Relaxed structures: Rb2Mg2H4ClF

In Rb2Mg2H4ClF, every Mg atom was replaced by Ca, Zn or Cd. Each began in the structure of Rb2Mg2H4ClF, and the atoms and the lattice relaxed within its symmetry.

Rb2Mg2H4ClF (I4/mmm), relaxed in rVV10 (our DFT code):
{"group": "I4/mmm", "cell": {"a": 5.964, "c": 9.101}, "sites": [["Cl", "2a", 0, 0, 0], ["F", "2b", 0, 0, 0.5], ["H", "8f", 0.25, 0.25, 0.25], ["Mg", "4e", 0, 0, 0.2726], ["Rb", "4c", 0, 0.5, 0]]}

Rb2Mg2H4ClF (I4/mmm), relaxed in SG4 (VASP):
{"group": "I4/mmm", "cell": {"a": 5.942, "c": 8.976}, "sites": [["Cl", "2a", 0, 0, 0], ["F", "2b", 0, 0, 0.5], ["H", "8f", 0.25, 0.25, 0.25], ["Mg", "4e", 0, 0, 0.2731], ["Rb", "4c", 0, 0.5, 0]]}

Rb2Mg2H4ClF (I4/mmm), relaxed in r2SCAN+SOC (our DFT code):
{"group": "I4/mmm", "cell": {"a": 5.974, "c": 9.019}, "sites": [["Cl", "2a", 0, 0, 0], ["F", "2b", 0, 0, 0.5], ["H", "8f", 0.25, 0.25, 0.25], ["Mg", "4e", 0, 0, 0.2731], ["Rb", "4c", 0, 0.5, 0]]}

Rb2Ca2H4ClF (I4/mmm), relaxed in PBEsol (VASP):
{"group": "I4/mmm", "cell": {"a": 6.354, "c": 9.805}, "sites": [["Ca", "4e", 0, 0, 0.2725], ["Cl", "2a", 0, 0, 0], ["F", "2b", 0, 0, 0.5], ["H", "8f", 0.25, 0.25, 0.25], ["Rb", "4c", 0, 0.5, 0]]}

Rb2Ca2H4ClF (I4/mmm), relaxed in rVV10 (our DFT code):
{"group": "I4/mmm", "cell": {"a": 6.369, "c": 9.912}, "sites": [["Ca", "4e", 0, 0, 0.2723], ["Cl", "2a", 0, 0, 0], ["F", "2b", 0, 0, 0.5], ["H", "8f", 0.25, 0.25, 0.25], ["Rb", "4c", 0, 0.5, 0]]}

Rb2Ca2H4ClF (I4/mmm), relaxed in SG4 (VASP):
{"group": "I4/mmm", "cell": {"a": 6.38, "c": 9.828}, "sites": [["Ca", "4e", 0, 0, 0.2724], ["Cl", "2a", 0, 0, 0], ["F", "2b", 0, 0, 0.5], ["H", "8f", 0.25, 0.25, 0.25], ["Rb", "4c", 0, 0.5, 0]]}

Rb2Ca2H4ClF (I4/mmm), relaxed in r2SCAN+SOC (our DFT code):
{"group": "I4/mmm", "cell": {"a": 6.406, "c": 9.887}, "sites": [["Ca", "4e", 0, 0, 0.2726], ["Cl", "2a", 0, 0, 0], ["F", "2b", 0, 0, 0.5], ["H", "8f", 0.25, 0.25, 0.25], ["Rb", "4c", 0, 0.5, 0]]}

Rb2Ca2H4ClF (I4/mmm), relaxed in LDA (CP2K):
{"group": "I4/mmm", "cell": {"a": 6.175, "c": 9.753}, "sites": [["Ca", "4e", 0, 0, 0.2727], ["Cl", "2a", 0, 0, 0], ["F", "2b", 0, 0, 0.5], ["H", "8f", 0.25, 0.25, 0.25], ["Rb", "4c", 0, 0.5, 0]]}

Rb2Zn2H4ClF (I4/mmm), unstable to distortion according to a learned potential, relaxed in PBEsol (VASP):
{"group": "I4/mmm", "cell": {"a": 5.666, "c": 9.388}, "sites": [["Cl", "2a", 0, 0, 0], ["F", "2b", 0, 0, 0.5], ["H", "8f", 0.25, 0.25, 0.25], ["Rb", "4c", 0, 0.5, 0], ["Zn", "4e", 0, 0, 0.2631]]}

Rb2Zn2H4ClF (I4/mmm), unstable to distortion according to a learned potential, relaxed in rVV10 (our DFT code):
{"group": "I4/mmm", "cell": {"a": 5.722, "c": 9.666}, "sites": [["Cl", "2a", 0, 0, 0], ["F", "2b", 0, 0, 0.5], ["H", "8f", 0.25, 0.25, 0.25], ["Rb", "4c", 0, 0.5, 0], ["Zn", "4e", 0, 0, 0.2632]]}

Rb2Zn2H4ClF (I4/mmm), unstable to distortion according to a learned potential, relaxed in SG4 (VASP):
{"group": "I4/mmm", "cell": {"a": 5.679, "c": 9.375}, "sites": [["Cl", "2a", 0, 0, 0], ["F", "2b", 0, 0, 0.5], ["H", "8f", 0.25, 0.25, 0.25], ["Rb", "4c", 0, 0.5, 0], ["Zn", "4e", 0, 0, 0.263]]}

Rb2Zn2H4ClF (I4/mmm), unstable to distortion according to a learned potential, relaxed in r2SCAN+SOC (our DFT code):
{"group": "I4/mmm", "cell": {"a": 5.723, "c": 9.366}, "sites": [["Cl", "2a", 0, 0, 0], ["F", "2b", 0, 0, 0.5], ["H", "8f", 0.25, 0.25, 0.25], ["Rb", "4c", 0, 0.5, 0], ["Zn", "4e", 0, 0, 0.2641]]}

Rb2Zn2H4ClF (I4/mmm), unstable to distortion according to a learned potential, relaxed in LDA (CP2K):
{"group": "I4/mmm", "cell": {"a": 5.58, "c": 9.287}, "sites": [["Cl", "2a", 0, 0, 0], ["F", "2b", 0, 0, 0.5], ["H", "8f", 0.25, 0.25, 0.25], ["Rb", "4c", 0, 0.5, 0], ["Zn", "4e", 0, 0, 0.2636]]}

Rb2Cd2H4ClF (I4/mmm), unstable to distortion according to a learned potential, relaxed in PBEsol (VASP):
{"group": "I4/mmm", "cell": {"a": 5.818, "c": 10.323}, "sites": [["Cd", "4e", 0, 0, 0.2629], ["Cl", "2a", 0, 0, 0], ["F", "2b", 0, 0, 0.5], ["H", "8f", 0.25, 0.25, 0.25], ["Rb", "4c", 0, 0.5, 0]]}

Rb2Cd2H4ClF (I4/mmm), unstable to distortion according to a learned potential, relaxed in rVV10 (our DFT code):
{"group": "I4/mmm", "cell": {"a": 5.88, "c": 10.505}, "sites": [["Cd", "4e", 0, 0, 0.2638], ["Cl", "2a", 0, 0, 0], ["F", "2b", 0, 0, 0.5], ["H", "8f", 0.25, 0.25, 0.25], ["Rb", "4c", 0, 0.5, 0]]}

Rb2Cd2H4ClF (I4/mmm), unstable to distortion according to a learned potential, relaxed in SG4 (VASP):
{"group": "I4/mmm", "cell": {"a": 5.836, "c": 10.338}, "sites": [["Cd", "4e", 0, 0, 0.2627], ["Cl", "2a", 0, 0, 0], ["F", "2b", 0, 0, 0.5], ["H", "8f", 0.25, 0.25, 0.25], ["Rb", "4c", 0, 0.5, 0]]}

Rb2Cd2H4ClF (I4/mmm), unstable to distortion according to a learned potential, relaxed in r2SCAN+SOC (our DFT code):
{"group": "I4/mmm", "cell": {"a": 5.883, "c": 10.295}, "sites": [["Cd", "4e", 0, 0, 0.2641], ["Cl", "2a", 0, 0, 0], ["F", "2b", 0, 0, 0.5], ["H", "8f", 0.25, 0.25, 0.25], ["Rb", "4c", 0, 0.5, 0]]}

Rb2Cd2H4ClF (I4/mmm), unstable to distortion according to a learned potential, relaxed in LDA (CP2K):
{"group": "I4/mmm", "cell": {"a": 5.729, "c": 10.214}, "sites": [["Cd", "4e", 0, 0, 0.2639], ["Cl", "2a", 0, 0, 0], ["F", "2b", 0, 0, 0.5], ["H", "8f", 0.25, 0.25, 0.25], ["Rb", "4c", 0, 0.5, 0]]}

Rb2Cd2H4ClF (I4/mmm), held on the lattice of Rb2Mg2H4ClF, relaxed in r2SCAN (our DFT code):
{"group": "I4/mmm", "cell": {"a": 5.974, "c": 9.023}, "sites": [["Cd", "4e", 0, 0, 0.2654], ["Cl", "2a", 0, 0, 0], ["F", "2b", 0, 0, 0.5], ["H", "8f", 0.25, 0.25, 0.25], ["Rb", "4c", 0, 0.5, 0]]}

Rb2Cd2H4ClF (I4/mmm), held on the lattice of Rb2Mg2H4ClF, relaxed in PBEsol (VASP):
{"group": "I4/mmm", "cell": {"a": 5.93, "c": 8.98}, "sites": [["Cd", "4e", 0, 0, 0.2646], ["Cl", "2a", 0, 0, 0], ["F", "2b", 0, 0, 0.5], ["H", "8f", 0.25, 0.25, 0.25], ["Rb", "4c", 0, 0.5, 0]]}

Rb2Cd2H4ClF (I4/mmm), held on the lattice of Rb2Mg2H4ClF, relaxed in rVV10 (our DFT code):
{"group": "I4/mmm", "cell": {"a": 5.964, "c": 9.102}, "sites": [["Cd", "4e", 0, 0, 0.2652], ["Cl", "2a", 0, 0, 0], ["F", "2b", 0, 0, 0.5], ["H", "8f", 0.25, 0.25, 0.25], ["Rb", "4c", 0, 0.5, 0]]}

Rb2Cd2H4ClF (I4/mmm), held on the lattice of Rb2Mg2H4ClF, relaxed in SG4 (VASP):
{"group": "I4/mmm", "cell": {"a": 5.942, "c": 8.976}, "sites": [["Cd", "4e", 0, 0, 0.2645], ["Cl", "2a", 0, 0, 0], ["F", "2b", 0, 0, 0.5], ["H", "8f", 0.25, 0.25, 0.25], ["Rb", "4c", 0, 0.5, 0]]}

Rb2Cd2H4ClF (I4/mmm), held on the lattice of Rb2Mg2H4ClF, relaxed in r2SCAN+SOC (our DFT code):
{"group": "I4/mmm", "cell": {"a": 5.974, "c": 9.019}, "sites": [["Cd", "4e", 0, 0, 0.2654], ["Cl", "2a", 0, 0, 0], ["F", "2b", 0, 0, 0.5], ["H", "8f", 0.25, 0.25, 0.25], ["Rb", "4c", 0, 0.5, 0]]}

Rb2Cd2H4ClF (I4/mmm), held on the lattice of Rb2Mg2H4ClF, relaxed in LDA (CP2K):
{"group": "I4/mmm", "cell": {"a": 5.783, "c": 8.988}, "sites": [["Cd", "4e", 0, 0, 0.265], ["Cl", "2a", 0, 0, 0], ["F", "2b", 0, 0, 0.5], ["H", "8f", 0.25, 0.25, 0.25], ["Rb", "4c", 0, 0.5, 0]]}
